Relaxed structures: Nb8Sn

In Nb8Sn, a fraction x of the Nb atoms was replaced by Cr. Every composition used one cell of 9 atoms with 8 of these sites, and the atoms and the lattice relaxed.

Nb8Sn (I4/mmm), relaxed in PBEsol (Quantum ESPRESSO):
{"group": "I4/mmm", "cell": {"a": 9.819, "c": 3.345}, "sites": [["Nb", "8h", 0.1709, 0.1709, 0.5], ["Nb", "8i", 0, 0.3348, 0], ["Sn", "2a", 0, 0, 0]]}

Nb6Cr2Sn (Imm2), relaxed in PBEsol (Quantum ESPRESSO):
{"group": "Imm2", "cell": {"a": 3.218, "b": 9.511, "c": 9.684}, "sites": [["Cr", "4d", 0, 0.3279, 0.3223], ["Nb", "2a", 0, 0, 0.3432], ["Nb", "2a", 0, 0, 0.6768], ["Nb", "4d", 0, 0.3238, 0.6765], ["Nb", "4d", 0, 0.329, 0.9986], ["Sn", "2a", 0, 0, 0.9852]]}

Nb4Cr4Sn (Imm2), relaxed in PBEsol (Quantum ESPRESSO):
{"group": "Imm2", "cell": {"a": 3.073, "b": 9.089, "c": 9.718}, "sites": [["Cr", "2a", 0, 0, 0.3583], ["Cr", "2a", 0, 0, 0.6747], ["Cr", "4d", 0, 0.334, 0.3118], ["Nb", "4d", 0, 0.3331, 0.0009], ["Nb", "4d", 0, 0.3389, 0.6835], ["Sn", "2a", 0, 0, 0.9748]]}

Nb2Cr6Sn (Immm), relaxed in PBEsol (Quantum ESPRESSO):
{"group": "Immm", "cell": {"a": 2.97, "b": 8.907, "c": 9.22}, "sites": [["Cr", "4i", 0, 0, 0.3273], ["Cr", "8l", 0, 0.3299, 0.3151], ["Nb", "4g", 0, 0.3294, 0], ["Sn", "2a", 0, 0, 0]]}

Cr8Sn (I4/mmm), relaxed in r2SCAN (VASP):
{"group": "I4/mmm", "cell": {"a": 8.733, "c": 2.896}, "sites": [["Cr", "8h", 0.18, 0.18, 0.5], ["Cr", "8i", 0, 0.3382, 0], ["Sn", "2a", 0, 0, 0]]}

Cr8Sn (I4/mmm), relaxed in PBEsol (Quantum ESPRESSO):
{"group": "I4/mmm", "cell": {"a": 8.697, "c": 2.887}, "sites": [["Cr", "8h", 0.1787, 0.1787, 0.5], ["Cr", "8i", 0, 0.3375, 0], ["Sn", "2a", 0, 0, 0]]}
